Hexagonal NdNiP from first principles

The starting structure is Materials Project mp-1102901.

VASP relaxed the atoms and the lattice in PBE, with PBE PAW potentials (P, Ni_pv, Nd_3), a 520 eV cutoff, Gaussian smearing of 0.1 eV and 8×8×2 k-points along the computed cell's own vectors. The spins are collinear and spin–orbit coupling is left out, so no moment has an orbital part. An atom's moment is the part within a sphere round it, so the atoms' moments needn't add up to the cell's.

Computing times, on virtual CPUs of a shared server
Method | k-points | Work | Runs | Total CPU time
PBE (VASP) | 8×8×2 | 1 cell of 12 atoms, relaxed | 7 | 7.3 h
A total includes any relaxation, mostly from another method's geometry, and further runs for band edges, spin states, other properties or references, whose cells and meshes can differ.

The 4f electrons of Nd are frozen in the core, as in Nd³⁺, so no computed moment includes theirs. By Hund's rules the free ion has 3.27 μB, from spin and orbit together, and a crystal's field can lower that. The PBE formation energy is against the pure elements, each relaxed by the same method, and has no fitted corrections. In a test on known compounds, such values lay typically 0.05 eV per atom from measured enthalpies, and over 0.18 in one case of ten. It doesn't show whether the crystal is stable against other compounds.

The crystal is hexagonal (P63/mmc). Its 12-atom cell in extended XYZ format, in Å:
12
Lattice="3.9641 0 0 -1.982 3.433 0 0 0 16.1835" pbc="T T T"
P 1.982 1.144 6.064
P 0 2.289 10.12
P 0 2.289 14.156
P 1.982 1.144 2.028
Ni 1.982 1.144 14.17
Ni 0 2.289 2.013
Ni 0 2.289 6.079
Ni 1.982 1.144 10.105
Nd 0 0 0
Nd 0 0 8.092
Nd 0 0 12.138
Nd 0 0 4.046

Spin moments in μB, without the 4f electrons of Nd, in the same order of atoms:
PBE: 0.00 0.00 0.00 0.00 0.00 0.00 0.00 0.00 0.00 0.00 0.00 0.00

Net spin moment of the 12-atom cell, without the 4f electrons of Nd: PBE gives 0.00 μB
Formation energy: PBE gives −1.164 eV/atom
Volume: PBE gives 18.35 Å³ per atom

In PBE the state given has no atom with a moment of 0.1 μB or more, and no gap or one of under 0.1 eV. Its spins started with sizes of 1.5 μB on Ni. The crystal was first relaxed from a start with parallel spins, and two other patterns of signs were then tried at that geometry. Both ended with much the same moments as the first. An order that wasn't tried may lie lower. The relaxation kept the symmetry of the atoms and their starting spins. Any distortions of under 0.02 Å were then averaged out.